Relaxed structures: TaMoC2

The amount of Nb in TaMoC2 was varied, by putting it in place of one Ta atom in cells of 36 and 16 atoms. In each cell the atoms and the lattice relaxed.

Nb substituting for Ta in TaMoC2 (P-6m2), 11.1% Nb, relaxed in r2SCAN (VASP):
{"group": "R3m", "cell": {"a": 8.932, "c": 17.092}, "sites": [["C", "9b", 0.1103, 0.5552, 0.4131], ["C", "9b", 0.1103, 0.5552, 0.5869], ["C", "9b", 0.1111, 0.2221, 0.08], ["C", "9b", 0.1111, 0.2222, 0.5866], ["C", "9b", 0.1111, 0.2222, 0.4134], ["C", "9b", 0.1111, 0.2222, 0.2533], ["Mo", "3a", 0, 0, 0.3334], ["Mo", "3a", 0, 0, 0.6667], ["Mo", "3a", 0, 0, 0.9999], ["Mo", "18c", 0, 0.3333, 0.3333], ["Nb", "3a", 0, 0, 0.8333], ["Ta", "3a", 0, 0, 0.1666], ["Ta", "3a", 0, 0, 0.5001], ["Ta", "18c", 0.0002, 0.3335, 0.8333]]}

Nb substituting for Ta in TaMoC2 (P-6m2), 11.1% Nb, relaxed in PBEsol (VASP):
{"group": "R3m", "cell": {"a": 8.862, "c": 17.038}, "sites": [["C", "9b", 0.1106, 0.5553, 0.0797], ["C", "9b", 0.1106, 0.5553, 0.2536], ["C", "9b", 0.1111, 0.2221, 0.2535], ["C", "9b", 0.1111, 0.2222, 0.7465], ["C", "9b", 0.1111, 0.2222, 0.0799], ["C", "9b", 0.1111, 0.2222, 0.9201], ["Mo", "3a", 0, 0, 0], ["Mo", "3a", 0, 0, 0.3334], ["Mo", "3a", 0, 0, 0.6666], ["Mo", "18c", 0, 0.3334, 0.6667], ["Nb", "3a", 0, 0, 0.5], ["Ta", "3a", 0, 0, 0.1667], ["Ta", "3a", 0, 0, 0.8333], ["Ta", "18c", 0.0001, 0.3334, 0.5]]}

Nb substituting for Ta in TaMoC2 (P-6m2), 25% Nb, relaxed in r2SCAN (VASP):
{"group": "P-6m2", "cell": {"a": 5.954, "c": 5.699}, "sites": [["C", "2i", "2/3", "1/3", 0.2408], ["C", "6n", 0.1661, 0.3322, 0.2396], ["Mo", "1c", "1/3", "2/3", 0], ["Mo", "3j", 0.3337, 0.1669, 0], ["Nb", "1d", "1/3", "2/3", 0.5], ["Ta", "3k", 0.3326, 0.1663, 0.5]]}

Nb substituting for Ta in TaMoC2 (P-6m2), 25% Nb, relaxed in PBEsol (VASP):
{"group": "P-6m2", "cell": {"a": 5.906, "c": 5.68}, "sites": [["C", "2i", "2/3", "1/3", 0.2401], ["C", "6n", 0.1663, 0.3326, 0.2393], ["Mo", "1c", "1/3", "2/3", 0], ["Mo", "3j", 0.3337, 0.1668, 0], ["Nb", "1d", "1/3", "2/3", 0.5], ["Ta", "3k", 0.3328, 0.1664, 0.5]]}
